Relaxed structures: MgSnIn4S8

One point defect at a time was put into MgSnIn4S8: S vacancy (next to 4 In); S vacancy (next to 2 In, 1 Mg and 1 Sn). The perfect cell has 28 atoms. Its lattice was held, and the atoms relaxed.

MgSnIn4S8 (R3m), relaxed in r2SCAN:
{"group": "R3m", "cell": {"a": 7.794, "c": 18.945}, "sites": [["In", "3a", 0, 0, 0.7602], ["In", "9b", 0.0071, 0.5035, 0.8796], ["Mg", "3a", 0, 0, 0.9999], ["S", "3a", 0, 0, 0.1341], ["S", "3a", 0, 0, 0.6228], ["S", "9b", 0.0152, 0.5076, 0.1363], ["S", "9b", 0.1707, 0.3414, 0.9534], ["Sn", "3a", 0, 0, 0.3749]]}

MgSnIn4S8 (R3m), relaxed in PBEsol:
{"group": "R3m", "cell": {"a": 7.765, "c": 18.784}, "sites": [["In", "3a", 0, 0, 0.7597], ["In", "9b", 0.0066, 0.5033, 0.8796], ["Mg", "3a", 0, 0, 0.0004], ["S", "3a", 0, 0, 0.1347], ["S", "3a", 0, 0, 0.6219], ["S", "9b", 0.0165, 0.5083, 0.1357], ["S", "9b", 0.1712, 0.3425, 0.9541], ["Sn", "3a", 0, 0, 0.3752]]}

A neutral S vacancy (next to 4 In) in MgSnIn4S8 (R3m), 28-atom cell, relaxed in r2SCAN:
27
Lattice="-7.7939 0 0 -3.8969 6.7497 0 3.8969 2.2499 -12.6302" pbc="T T T"
Mg -3.897 2.25 -12.533
S -1.878 3.415 -11.721
S 1.878 3.415 -11.721
S 0 6.669 -11.721
S -3.897 6.75 -11.636
In 0 2.26 -10.272
In -5.854 5.62 -10.272
In -1.94 5.62 -10.272
S 0 4.5 -8.859
S -3.897 4.632 -8.741
S -5.731 7.808 -8.741
S -2.063 7.808 -8.741
Sn -3.897 6.75 -7.313
In -3.897 2.25 -7.109
Mg 0 4.5 -6.387
S 0 2.07 -5.674
S -5.69 5.715 -5.674
S -2.104 5.715 -5.674
In -5.924 1.08 -4.068
In -1.87 1.08 -4.068
In -3.897 4.59 -4.068
S -5.8 3.349 -2.886
S -1.993 3.349 -2.886
S -7.794 6.802 -2.886
S -3.897 6.75 -2.564
In -7.794 4.5 -1.702
Sn -3.897 2.25 -0.854

A neutral S vacancy (next to 4 In) in MgSnIn4S8 (R3m), 28-atom cell, relaxed in PBEsol:
27
Lattice="-7.7653 0 0 -3.8826 6.7249 0 3.8826 2.2416 -12.5227" pbc="T T T"
Mg -3.883 2.242 -12.426
S -1.864 3.407 -11.632
S 1.864 3.407 -11.632
S 0 6.635 -11.632
S -3.883 6.725 -11.561
In 0 2.255 -10.188
In -5.835 5.598 -10.188
In -1.93 5.598 -10.188
S 0 4.483 -8.786
S -3.883 4.603 -8.678
S -5.72 7.786 -8.678
S -2.045 7.786 -8.678
Sn -3.883 6.725 -7.261
In -3.883 2.242 -7.023
Mg 0 4.483 -6.317
S 0 2.065 -5.618
S -5.671 5.693 -5.618
S -2.095 5.693 -5.618
In -5.902 1.076 -4.036
In -1.864 1.076 -4.036
In -3.883 4.573 -4.036
S -5.781 3.338 -2.837
S -1.984 3.338 -2.837
S -7.765 6.774 -2.837
S -3.883 6.725 -2.543
In -7.765 4.483 -1.683
Sn -3.883 2.242 -0.871

A neutral S vacancy (next to 2 In, 1 Mg and 1 Sn) in MgSnIn4S8 (R3m), 28-atom cell, relaxed in r2SCAN:
27
Lattice="-7.7939 0 0 -3.8969 6.7497 0 3.8969 2.2499 -12.6302" pbc="T T T"
S -4.282 6.972 -12.306
S -1.627 3.499 -11.892
S 0.053 6.409 -11.892
In -2.426 5.9 -10.894
In -0.605 2.527 -9.812
In -6.388 6.01 -9.812
S -4.308 4.676 -9.673
S -2.307 8.142 -9.673
S -0.448 4.758 -8.645
S -6.165 8.059 -8.463
In -5.068 2.926 -7.692
Sn -3.767 6.675 -7.192
Mg -7.699 4.445 -6.227
S 0.13 2.054 -5.451
S -5.611 5.61 -5.451
S -3.773 2.179 -5.299
S -1.892 5.592 -5.333
In -1.83 1.057 -4.066
In -5.72 1.063 -3.944
In -3.781 4.422 -3.944
S -1.938 3.151 -2.468
S -3.668 6.617 -2.469
S -7.595 6.852 -2.468
S -5.52 3.187 -2.391
In -7.589 4.382 -2.022
Mg -10.334 5.966 -0.354
Sn -2.956 1.707 -0.287

A neutral S vacancy (next to 2 In, 1 Mg and 1 Sn) in MgSnIn4S8 (R3m), 28-atom cell, relaxed in PBEsol:
27
Lattice="-7.7653 0 0 -3.8826 6.7249 0 3.8826 2.2416 -12.5227" pbc="T T T"
S -4.211 6.914 -12.114
S -1.582 3.463 -11.824
S 0.092 6.363 -11.824
In -2.313 5.819 -10.708
In -0.554 2.472 -9.774
In -6.301 5.968 -9.774
S -4.243 4.618 -9.483
S -2.238 8.091 -9.483
S -0.447 4.741 -8.64
S -6.074 7.99 -8.387
In -5.21 3.008 -7.504
Sn -3.771 6.66 -7.222
Mg -7.729 4.462 -6.175
S 0.1 2.073 -5.439
S -5.628 5.601 -5.439
S -3.803 2.196 -5.3
S -1.922 5.593 -5.282
In -1.844 1.065 -4.054
In -5.751 1.084 -3.929
In -3.814 4.439 -3.929
S -3.706 6.623 -2.459
S -5.492 3.171 -2.353
S -1.964 3.173 -2.442
S -7.613 6.839 -2.442
In -7.564 4.367 -1.976
Mg -10.231 5.907 -0.421
Sn -2.909 1.679 -0.295
